Relaxed structures: HfTiMo2

Hydrostatic pressure was applied to HfTiMo2. The atoms and the lattice relaxed at each pressure.

HfTiMo2 (P2/m), relaxed in PBEsol (GPAW):
{"group": "P2/m", "cell": {"a": 2.875, "b": 4.342, "c": 5.368, "beta": 98.15}, "sites": [["Hf", "1e", 0.5, 0.5, 0], ["Mo", "2m", 0.2451, 0, 0.2579], ["Ti", "1f", 0, 0.5, 0.5]]}

HfTiMo2 (P2/m), at 1.5 GPa, relaxed in PBEsol (GPAW):
{"group": "P2/m", "cell": {"a": 2.867, "b": 4.333, "c": 5.35, "beta": 98.15}, "sites": [["Hf", "1e", 0.5, 0.5, 0], ["Mo", "2m", 0.2452, 0, 0.2579], ["Ti", "1f", 0, 0.5, 0.5]]}

HfTiMo2 (P2/m), at 3 GPa, relaxed in PBEsol (GPAW):
{"group": "P2/m", "cell": {"a": 2.859, "b": 4.323, "c": 5.334, "beta": 98.14}, "sites": [["Hf", "1e", 0.5, 0.5, 0], ["Mo", "2m", 0.2452, 0, 0.2578], ["Ti", "1f", 0, 0.5, 0.5]]}

HfTiMo2 (P2/m), at 4.5 GPa, relaxed in PBEsol (GPAW):
{"group": "P2/m", "cell": {"a": 2.851, "b": 4.315, "c": 5.318, "beta": 98.13}, "sites": [["Hf", "1e", 0.5, 0.5, 0], ["Mo", "2m", 0.2452, 0, 0.2577], ["Ti", "1f", 0, 0.5, 0.5]]}

HfTiMo2 (P2/m), at 6 GPa, relaxed in PBEsol (GPAW):
{"group": "P2/m", "cell": {"a": 2.843, "b": 4.306, "c": 5.302, "beta": 98.13}, "sites": [["Hf", "1e", 0.5, 0.5, 0], ["Mo", "2m", 0.2453, 0, 0.2576], ["Ti", "1f", 0, 0.5, 0.5]]}
